Relaxed structures: Ti6CoCu

Films of Ti6CoCu with (100) faces were cut to different thicknesses. Each has the bulk's composition, and bare surfaces. Indices refer to the conventional cell of the ordered crystal (I4/mmm). On the tetragonal axes of the simpler crystal in which Co and Cu aren't told apart, (100) is of the type {110}. The in-plane lattice was held at the bulk's, and all atoms relaxed.

The (100) surface of Ti6CoCu (I4/mmm), 4.2 Å film, relaxed in r2SCAN:
16
Lattice="13.7703 0 0 0 4.2082 0 0 0 15.0902" pbc="T T F"
Ti 1.592 0 6.407
Ti 12.179 0 6.407
Cu 0 2.104 6.428
Ti 5.435 0 6.625
Ti 8.335 0 6.625
Ti 3.51 2.104 6.716
Ti 10.26 2.104 6.716
Co 6.885 2.104 7.062
Co 0 0 8.028
Ti 3.375 0 8.374
Ti 10.395 0 8.374
Ti 1.45 2.104 8.466
Ti 12.32 2.104 8.466
Cu 6.885 0 8.662
Ti 5.294 2.104 8.683
Ti 8.477 2.104 8.683

The (100) surface of Ti6CoCu (I4/mmm), 4.2 Å film, relaxed in PBEsol:
16
Lattice="13.5526 0 0 0 4.1804 0 0 0 15.0902" pbc="T T F"
Ti 1.578 0 6.398
Ti 11.975 0 6.398
Cu 0 2.09 6.426
Ti 5.33 0 6.625
Ti 8.222 0 6.625
Ti 3.457 2.09 6.721
Ti 10.095 2.09 6.721
Co 6.776 2.09 7.066
Co 0 0 8.024
Ti 3.319 0 8.369
Ti 10.234 0 8.369
Ti 1.446 2.09 8.465
Ti 12.106 2.09 8.465
Cu 6.776 0 8.664
Ti 5.199 2.09 8.692
Ti 8.354 2.09 8.692

The (100) surface of Ti6CoCu (I4/mmm), 4.2 Å film, relaxed in r2SCAN+rVV10:
16
Lattice="13.7158 0 0 0 4.1984 0 0 0 15.0902" pbc="T T F"
Ti 1.584 0 6.407
Ti 12.132 0 6.407
Cu 0 2.099 6.442
Ti 5.41 0 6.611
Ti 8.306 0 6.611
Ti 3.495 2.099 6.714
Ti 10.221 2.099 6.714
Co 6.858 2.099 7.051
Co 0 0 8.039
Ti 3.363 0 8.376
Ti 10.352 0 8.376
Ti 1.448 2.099 8.479
Ti 12.268 2.099 8.479
Cu 6.858 0 8.648
Ti 5.274 2.099 8.683
Ti 8.442 2.099 8.683

The (100) surface of Ti6CoCu (I4/mmm), 6.3 Å film, relaxed in r2SCAN:
24
Lattice="13.7703 0 0 0 4.2082 0 0 0 17.1803" pbc="T T F"
Ti 5.481 0 6.403
Ti 8.289 0 6.403
Cu 0 2.104 6.576
Ti 1.533 0 6.685
Ti 12.237 0 6.685
Ti 3.496 2.104 6.692
Co 6.885 2.104 6.684
Ti 10.274 2.104 6.692
Co 0 0 8.59
Ti 3.612 0 8.59
Cu 6.885 0 8.59
Ti 10.158 0 8.59
Ti 1.62 2.104 8.59
Ti 5.406 2.104 8.59
Ti 8.364 2.104 8.59
Ti 12.15 2.104 8.59
Ti 1.533 0 10.495
Ti 12.237 0 10.495
Ti 3.496 2.104 10.488
Co 6.885 2.104 10.496
Ti 10.274 2.104 10.488
Cu 0 2.104 10.605
Ti 5.481 0 10.777
Ti 8.289 0 10.777

The (100) surface of Ti6CoCu (I4/mmm), 6.3 Å film, relaxed in PBEsol:
24
Lattice="13.5526 0 0 0 4.1804 0 0 0 17.1803" pbc="T T F"
Ti 5.371 0 6.418
Ti 8.182 0 6.418
Cu 0 2.09 6.539
Ti 1.504 0 6.685
Ti 12.049 0 6.685
Ti 3.422 2.09 6.703
Co 6.776 2.09 6.704
Ti 10.131 2.09 6.703
Co 0 0 8.59
Ti 3.532 0 8.59
Cu 6.776 0 8.59
Ti 10.02 0 8.59
Ti 1.579 2.09 8.59
Ti 5.302 2.09 8.59
Ti 8.25 2.09 8.59
Ti 11.974 2.09 8.59
Ti 1.504 0 10.495
Ti 12.049 0 10.495
Ti 3.422 2.09 10.478
Co 6.776 2.09 10.476
Ti 10.131 2.09 10.478
Cu 0 2.09 10.641
Ti 5.371 0 10.762
Ti 8.182 0 10.762

The (100) surface of Ti6CoCu (I4/mmm), 6.3 Å film, relaxed in r2SCAN+rVV10:
24
Lattice="13.7158 0 0 0 4.1984 0 0 0 17.1803" pbc="T T F"
Ti 5.453 0 6.403
Ti 8.263 0 6.403
Cu 0 2.099 6.58
Ti 1.527 0 6.671
Ti 12.189 0 6.671
Ti 3.48 2.099 6.688
Co 6.858 2.099 6.692
Ti 10.236 2.099 6.688
Co 0 0 8.59
Ti 3.586 0 8.59
Cu 6.858 0 8.59
Ti 10.13 0 8.59
Ti 1.611 2.099 8.59
Ti 5.38 2.099 8.59
Ti 8.336 2.099 8.59
Ti 12.104 2.099 8.59
Ti 1.527 0 10.509
Ti 12.189 0 10.509
Ti 3.48 2.099 10.492
Co 6.858 2.099 10.488
Ti 10.236 2.099 10.492
Cu 0 2.099 10.6
Ti 5.453 0 10.777
Ti 8.263 0 10.777

The (100) surface of Ti6CoCu (I4/mmm), 8.4 Å film, relaxed in r2SCAN:
32
Lattice="13.7703 0 0 0 4.2082 0 0 0 19.2705" pbc="T T F"
Ti 5.482 0 6.49
Ti 8.288 0 6.49
Cu 0 2.104 6.503
Ti 1.508 0 6.562
Ti 12.263 0 6.562
Ti 3.507 2.104 6.633
Ti 10.263 2.104 6.633
Co 6.885 2.104 6.81
Co 0 0 8.375
Ti 3.482 0 8.528
Ti 10.288 0 8.528
Ti 1.609 2.104 8.535
Ti 12.162 2.104 8.535
Cu 6.885 0 8.643
Ti 5.333 2.104 8.64
Ti 8.438 2.104 8.64
Ti 1.553 0 10.63
Ti 12.218 0 10.63
Cu 0 2.104 10.627
Ti 5.277 0 10.736
Ti 8.494 0 10.736
Ti 3.403 2.104 10.742
Ti 10.368 2.104 10.742
Co 6.885 2.104 10.896
Co 0 0 12.46
Ti 3.378 0 12.638
Ti 10.392 0 12.638
Ti 5.378 2.104 12.708
Ti 8.393 2.104 12.708
Cu 6.885 0 12.767
Ti 1.403 2.104 12.78
Ti 12.367 2.104 12.78

The (100) surface of Ti6CoCu (I4/mmm), 8.4 Å film, relaxed in PBEsol:
32
Lattice="13.5526 0 0 0 4.1804 0 0 0 19.2705" pbc="T T F"
Ti 5.381 0 6.508
Ti 8.172 0 6.508
Cu 0 2.09 6.505
Ti 1.492 0 6.561
Ti 12.06 0 6.561
Ti 3.455 2.09 6.65
Ti 10.097 2.09 6.65
Co 6.776 2.09 6.827
Co 0 0 8.375
Ti 3.425 0 8.516
Ti 10.127 0 8.516
Ti 1.593 2.09 8.531
Ti 11.959 2.09 8.531
Cu 6.776 0 8.651
Ti 5.237 2.09 8.653
Ti 8.315 2.09 8.653
Ti 1.539 0 10.617
Ti 12.014 0 10.617
Cu 0 2.09 10.619
Ti 5.183 0 10.74
Ti 8.37 0 10.74
Ti 3.351 2.09 10.754
Ti 10.202 2.09 10.754
Co 6.776 2.09 10.895
Co 0 0 12.443
Ti 3.321 0 12.62
Ti 10.232 0 12.62
Ti 5.284 2.09 12.71
Ti 8.269 2.09 12.71
Cu 6.776 0 12.766
Ti 1.396 2.09 12.762
Ti 12.157 2.09 12.762

The (100) surface of Ti6CoCu (I4/mmm), 8.4 Å film, relaxed in r2SCAN+rVV10:
32
Lattice="13.7158 0 0 0 4.1984 0 0 0 19.2705" pbc="T T F"
Ti 5.456 0 6.488
Ti 8.26 0 6.488
Cu 0 2.099 6.51
Ti 1.505 0 6.558
Ti 12.211 0 6.558
Ti 3.492 2.099 6.634
Ti 10.224 2.099 6.634
Co 6.858 2.099 6.815
Co 0 0 8.387
Ti 3.467 0 8.529
Ti 10.249 0 8.529
Ti 1.6 2.099 8.537
Ti 12.116 2.099 8.537
Cu 6.858 0 8.641
Ti 5.312 2.099 8.643
Ti 8.404 2.099 8.643
Ti 1.546 0 10.627
Ti 12.17 0 10.627
Cu 0 2.099 10.629
Ti 5.258 0 10.733
Ti 8.458 0 10.733
Ti 3.391 2.099 10.741
Ti 10.324 2.099 10.741
Co 6.858 2.099 10.883
Co 0 0 12.456
Ti 3.366 0 12.636
Ti 10.35 0 12.636
Ti 5.353 2.099 12.713
Ti 8.363 2.099 12.713
Cu 6.858 0 12.76
Ti 1.402 2.099 12.783
Ti 12.314 2.099 12.783

The (100) surface of Ti6CoCu (I4/mmm), 10.5 Å film, relaxed in r2SCAN:
40
Lattice="13.7703 0 0 0 4.2082 0 0 0 21.3606" pbc="T T F"
Ti 5.468 0 6.433
Ti 8.303 0 6.433
Cu 0 2.104 6.531
Ti 1.497 0 6.571
Ti 12.273 0 6.571
Ti 3.467 2.104 6.634
Ti 10.303 2.104 6.634
Co 6.885 2.104 6.756
Co 0 0 8.381
Ti 3.473 0 8.505
Ti 10.298 0 8.505
Cu 6.885 0 8.562
Ti 1.572 2.104 8.584
Ti 5.343 2.104 8.588
Ti 8.427 2.104 8.588
Ti 12.198 2.104 8.584
Ti 1.579 0 10.68
Ti 5.324 0 10.68
Ti 8.446 0 10.68
Ti 12.191 0 10.68
Cu 0 2.104 10.68
Ti 3.456 2.104 10.68
Co 6.885 2.104 10.68
Ti 10.314 2.104 10.68
Cu 6.885 0 12.798
Ti 1.572 2.104 12.777
Ti 5.343 2.104 12.773
Ti 8.427 2.104 12.773
Ti 12.198 2.104 12.777
Ti 3.473 0 12.856
Ti 10.298 0 12.856
Co 0 0 12.98
Co 6.885 2.104 14.605
Ti 3.467 2.104 14.726
Ti 10.303 2.104 14.726
Ti 1.497 0 14.79
Ti 12.273 0 14.79
Cu 0 2.104 14.829
Ti 5.468 0 14.927
Ti 8.303 0 14.927

The (100) surface of Ti6CoCu (I4/mmm), 10.5 Å film, relaxed in PBEsol:
40
Lattice="13.5526 0 0 0 4.1804 0 0 0 21.3606" pbc="T T F"
Ti 5.359 0 6.461
Ti 8.193 0 6.461
Cu 0 2.09 6.532
Ti 1.49 0 6.572
Ti 12.062 0 6.572
Ti 3.416 2.09 6.668
Ti 10.136 2.09 6.668
Co 6.776 2.09 6.785
Co 0 0 8.377
Ti 3.409 0 8.522
Ti 10.143 0 8.522
Cu 6.776 0 8.576
Ti 1.546 2.09 8.585
Ti 5.25 2.09 8.611
Ti 8.303 2.09 8.611
Ti 12.007 2.09 8.585
Ti 1.556 0 10.68
Ti 5.223 0 10.68
Ti 8.33 0 10.68
Ti 11.996 0 10.68
Cu 0 2.09 10.68
Ti 3.393 2.09 10.68
Co 6.776 2.09 10.68
Ti 10.16 2.09 10.68
Ti 5.25 2.09 12.75
Ti 8.303 2.09 12.75
Ti 3.409 0 12.839
Cu 6.776 0 12.784
Ti 10.143 0 12.839
Ti 1.546 2.09 12.775
Ti 12.007 2.09 12.775
Co 0 0 12.984
Co 6.776 2.09 14.576
Ti 3.416 2.09 14.693
Ti 10.136 2.09 14.693
Ti 1.49 0 14.788
Ti 12.062 0 14.788
Cu 0 2.09 14.829
Ti 5.359 0 14.9
Ti 8.193 0 14.9

The (100) surface of Ti6CoCu (I4/mmm), 10.5 Å film, relaxed in r2SCAN+rVV10:
40
Lattice="13.7158 0 0 0 4.1984 0 0 0 21.3606" pbc="T T F"
Ti 5.441 0 6.436
Ti 8.275 0 6.436
Cu 0 2.099 6.54
Ti 1.494 0 6.57
Ti 12.222 0 6.57
Ti 3.453 2.099 6.639
Ti 10.263 2.099 6.639
Co 6.858 2.099 6.764
Co 0 0 8.399
Ti 3.455 0 8.51
Ti 10.26 0 8.51
Cu 6.858 0 8.565
Ti 1.564 2.099 8.588
Ti 5.321 2.099 8.594
Ti 8.394 2.099 8.594
Ti 12.152 2.099 8.588
Ti 1.57 0 10.68
Ti 5.302 0 10.68
Ti 8.414 0 10.68
Ti 12.146 0 10.68
Cu 0 2.099 10.68
Ti 3.441 2.099 10.68
Co 6.858 2.099 10.68
Ti 10.275 2.099 10.68
Cu 6.858 0 12.796
Ti 1.564 2.099 12.773
Ti 5.321 2.099 12.767
Ti 8.394 2.099 12.767
Ti 12.152 2.099 12.773
Ti 3.455 0 12.851
Ti 10.26 0 12.851
Co 0 0 12.961
Co 6.858 2.099 14.597
Ti 3.453 2.099 14.722
Ti 10.263 2.099 14.722
Ti 1.494 0 14.791
Ti 12.222 0 14.791
Cu 0 2.099 14.821
Ti 5.441 0 14.925
Ti 8.275 0 14.925
